Relaxed structures: RhCo3Si4

In strained RhCo3Si4, one Rh atom in 4 was replaced by Ag or Ir. All runs used one cell of 32 atoms, in which the atoms and the lattice normal to the strained plane relaxed.

RhCo3Si4 (R3), under +1.6% of biaxial strain in the (0001) plane ({111} on the underlying cubic axes), relaxed in PBE (VASP):
{"group": "R3", "cell": {"a": 6.471, "c": 7.767}, "sites": [["Co", "9b", 0.0256, 0.7649, 0.1176], ["Rh", "3a", 0, 0, 0.6418], ["Si", "3a", 0, 0, 0.3329], ["Si", "9b", 0.1026, 0.4005, 0.5575]]}

Ag substituting for Rh in RhCo3Si4 (R3), under +1.6% of biaxial strain in the (0001) plane ({111} on the underlying cubic axes), 1 in 4, relaxed in PBE (VASP):
{"group": "R3", "cell": {"a": 12.942, "c": 7.838}, "sites": [["Ag", "3a", 0, 0, 0.354], ["Co", "9b", 0.014, 0.1327, 0.8827], ["Co", "9b", 0.0143, 0.6319, 0.8842], ["Co", "9b", 0.0376, 0.213, 0.2172], ["Co", "9b", 0.1829, 0.4662, 0.2166], ["Rh", "9b", 0.0003, 0.4982, 0.3586], ["Si", "3a", 0, 0, 0.6727], ["Si", "9b", 0.0504, 0.3492, 0.4422], ["Si", "9b", 0.0542, 0.8471, 0.4472], ["Si", "9b", 0.1371, 0.1203, 0.0989], ["Si", "9b", 0.1492, 0.6992, 0.442], ["Si", "9b", 0.1678, 0.336, 0.0014]]}

Ir substituting for Rh in RhCo3Si4 (R3), under +1.6% of biaxial strain in the (0001) plane ({111} on the underlying cubic axes), 1 in 4, relaxed in PBE (VASP):
{"group": "R3", "cell": {"a": 12.942, "c": 7.775}, "sites": [["Co", "9b", 0.0132, 0.1306, 0.8832], ["Co", "9b", 0.0134, 0.6306, 0.8822], ["Co", "9b", 0.0358, 0.2163, 0.216], ["Co", "9b", 0.1791, 0.4627, 0.2154], ["Ir", "3a", 0, 0, 0.3601], ["Rh", "9b", 0.0002, 0.5003, 0.3576], ["Si", "3a", 0, 0, 0.6705], ["Si", "9b", 0.0008, 0.5005, 0.6667], ["Si", "9b", 0.0513, 0.3513, 0.4428], ["Si", "9b", 0.052, 0.85, 0.4416], ["Si", "9b", 0.1334, 0.1159, 0.1089], ["Si", "9b", 0.1493, 0.7004, 0.4419]]}
